Relaxed structures: InGaTe2

In InGaTe2, every Ga atom was replaced by Sb or Tl. Each began in the structure of InGaTe2, and the atoms and the lattice relaxed within its symmetry.

InTlTe2 (I4/mcm), relaxed in PBEsol (VASP):
{"group": "I4/mcm", "cell": {"a": 8.028, "c": 7.321}, "sites": [["In", "4a", 0, 0, 0.25], ["Te", "8h", 0.2062, 0.2938, 0.5], ["Tl", "4b", 0, 0.5, 0.25]]}

InSbTe2 (I4/mcm), held on the lattice of InGaTe2, relaxed in PBEsol (VASP):
{"group": "I4/mcm", "cell": {"a": 8.259, "c": 6.682}, "sites": [["In", "4a", 0, 0, 0.25], ["Sb", "4b", 0, 0.5, 0.25], ["Te", "8h", 0.2154, 0.2846, 0]]}
